Relaxed structures: Zn5Se4Te

Films of Zn5Se4Te with (11-20) faces were cut to different thicknesses. Each has the bulk's composition, and bare surfaces. Indices refer to the conventional cell of the ordered crystal (R3m). On the cubic axes of the simpler crystal in which Se and Te aren't told apart, (11-20) is of the type {110}. The in-plane lattice was held at the bulk's, and all atoms relaxed.

The (11-20) surface of Zn5Se4Te (R3m), 4.0 Å film, relaxed in LDA (VASP):
20
Lattice="16.5151 0.0022 0 -0.9739 6.873 0 0 0 15.0033" pbc="T T F"
Te 13.735 2.942 6.079
Se 10.798 0.099 6.348
Se 4.047 1.593 6.365
Se 6.942 4.279 6.364
Se 0.177 5.779 6.365
Zn 15.945 3.666 7.144
Zn 12.907 0.792 7.19
Zn 6.168 2.21 7.218
Zn 9.059 4.905 7.224
Zn 2.3 6.394 7.214
Zn 9.546 1.468 7.78
Zn 2.787 2.958 7.789
Zn 12.42 4.229 7.813
Zn 5.681 5.646 7.785
Zn 16.432 0.229 7.859
Se 7.429 0.843 8.64
Se 0.664 2.342 8.639
Se 3.56 5.029 8.639
Se 10.311 3.536 8.655
Te 13.248 6.379 8.924

The (11-20) surface of Zn5Se4Te (R3m), 6.0 Å film, relaxed in LDA (VASP):
30
Lattice="16.5151 0.0022 0 -0.9739 6.873 0 0 0 17.0067" pbc="T T F"
Te 13.601 3.142 6.15
Se 10.576 0.286 6.382
Se 3.921 1.715 6.399
Se 6.803 4.425 6.4
Se 0.118 5.848 6.392
Zn 12.821 0.833 6.827
Zn 15.976 3.64 6.932
Zn 6.147 2.233 6.976
Zn 9.029 4.947 6.98
Zn 2.336 6.383 6.974
Se 7.382 0.875 8.503
Zn 9.806 1.185 8.503
Se 0.673 2.3 8.503
Zn 3.099 2.613 8.503
Se 10.284 3.596 8.503
Zn 12.724 3.874 8.503
Se 3.565 5.025 8.503
Zn 5.986 5.329 8.503
Te 13.246 6.407 8.503
Zn -0.681 6.74 8.503
Zn 6.147 2.233 10.031
Zn 9.029 4.947 10.027
Zn 2.336 6.383 10.033
Zn 15.976 3.64 10.075
Zn 12.821 0.833 10.179
Se 10.576 0.286 10.625
Se 3.921 1.715 10.608
Se 6.803 4.425 10.606
Se 0.118 5.848 10.615
Te 13.601 3.142 10.857

The (11-20) surface of Zn5Se4Te (R3m), 8.0 Å film, relaxed in LDA (VASP):
40
Lattice="16.5151 0.0022 0 -0.9739 6.873 0 0 0 19.01" pbc="T T F"
Te 13.627 3.126 6.008
Se 10.57 0.295 6.363
Se 3.944 1.703 6.386
Se 6.78 4.425 6.389
Se 0.114 5.855 6.389
Zn 12.793 0.897 6.879
Zn 15.924 3.674 6.995
Zn 6.128 2.263 7.084
Zn 8.966 4.998 7.067
Zn 2.298 6.42 7.077
Zn 12.63 3.952 8.243
Zn 9.771 1.255 8.41
Zn 3.043 2.677 8.383
Zn 5.913 5.395 8.403
Zn -0.758 6.816 8.403
Se 7.364 0.913 8.589
Se 0.635 2.352 8.551
Se 10.23 3.652 8.554
Se 3.51 5.068 8.594
Te 13.185 6.45 8.554
Se 3.997 1.632 10.416
Se 6.877 4.35 10.421
Se 10.717 0.215 10.456
Te 13.672 3.013 10.456
Se 0.149 5.789 10.459
Zn 6.4 1.958 10.607
Zn -0.271 3.38 10.607
Zn 9.284 4.692 10.6
Zn 2.556 6.114 10.627
Zn 13.116 0.515 10.767
Zn 9.453 1.561 11.943
Zn 2.785 2.984 11.933
Zn 5.641 5.699 11.926
Zn 16.411 0.238 12.015
Zn 12.306 4.334 12.131
Se 7.267 0.989 12.621
Se 0.601 2.418 12.621
Se 10.083 3.732 12.647
Se 3.457 5.14 12.624
Te 13.14 6.563 13.002
